Relaxed structures: HfSi2N4

One point defect at a time was put into HfSi2N4: N vacancy (site 2 of 8); N vacancy (site 8 of 8). The perfect cell has 28 atoms. Its lattice was held, and the atoms relaxed.

HfSi2N4 (Pm), relaxed in LDA (VASP):
{"group": "Pm", "cell": {"a": 7.689, "b": 3.044, "c": 7.766, "beta": 114.21}, "sites": [["Hf", "1a", 0.4117, 0, 0.2337], ["Hf", "1b", 0.1502, 0.5, 0.4312], ["N", "1a", 0.0133, 0, 0.273], ["N", "1a", 0.2408, 0, 0.9471], ["N", "1a", 0.681, 0, 0.7053], ["N", "1a", 0.7001, 0, 0.3385], ["N", "1b", 0.3542, 0.5, 0.707], ["N", "1b", 0.3725, 0.5, 0.3659], ["N", "1b", 0.6942, 0.5, 0.0236], ["N", "1b", 0.9735, 0.5, 0.6384], ["Si", "1a", 0.7719, 0, 0.155], ["Si", "1a", 0.8277, 0, 0.5799], ["Si", "1b", 0.2122, 0.5, 0.8278], ["Si", "1b", 0.5967, 0.5, 0.7735]]}

A neutral N vacancy (site 2 of 8) in HfSi2N4 (Pm), 28-atom cell, spin-polarized, relaxed in LDA (VASP):
27
Lattice="0 -6.087 0 7.6801 0 0.3712 -3.5235 3.0435 6.9211" pbc="T T T"
N 5.34 -3.018 0.386
N 5.34 -0.026 0.386
Si 5.237 -4.565 1.292
Si 5.444 -1.522 1.33
Hf 2.293 -1.522 1.752
Hf 2.618 -4.565 1.874
N -0.815 -1.522 1.901
N 6.433 -4.565 2.501
N 1.576 -3.112 2.593
N 4.189 -1.522 2.553
N 1.576 0.068 2.593
Hf -0.364 -3.061 3.049
Hf -0.364 0.018 3.049
Si 4.315 -1.522 4.308
Si 4.298 1.522 4.295
N 5.217 -3.014 4.799
N 5.217 -0.029 4.799
N 0.225 -3.037 5.022
N 0.225 -0.006 5.022
N 2.722 -1.522 5.072
N 2.732 1.522 5.151
Si 1.859 -3.047 5.55
Si 1.859 0.003 5.55
Si -1.287 -3.023 5.83
Si -1.287 -0.02 5.83
N -1.484 1.522 6.639
N -1.427 -1.522 6.735

A neutral N vacancy (site 8 of 8) in HfSi2N4 (Pm), 28-atom cell, spin-polarized, relaxed in LDA (VASP):
27
Lattice="0 -6.087 0 7.6801 0 0.3712 -3.5235 3.0435 6.9211" pbc="T T T"
N 5.21 -3.044 0.383
Si 5.376 -4.515 1.313
Si 5.376 -1.573 1.313
Hf 2.323 -4.556 1.772
Hf 2.323 -1.531 1.772
N -0.862 -4.532 1.871
N -0.862 -1.555 1.871
N 4.184 -4.563 2.583
N 4.184 -1.524 2.583
N 1.569 -3.044 2.702
N 1.562 0 2.663
Hf -0.395 0 2.991
Hf -0.363 -3.044 3.094
Si 4.324 -1.522 4.312
Si 4.324 1.522 4.312
N 5.255 -3.044 4.771
N 5.239 0 4.754
N 0.224 0 4.983
N 0.268 -3.044 5.136
N 2.77 -1.529 5.157
N 2.77 1.529 5.157
Si 1.851 0 5.553
Si 1.887 -3.044 5.712
Si -1.288 -3.044 5.835
Si -1.283 0 5.79
N -1.51 -1.511 6.645
N -1.51 1.511 6.645
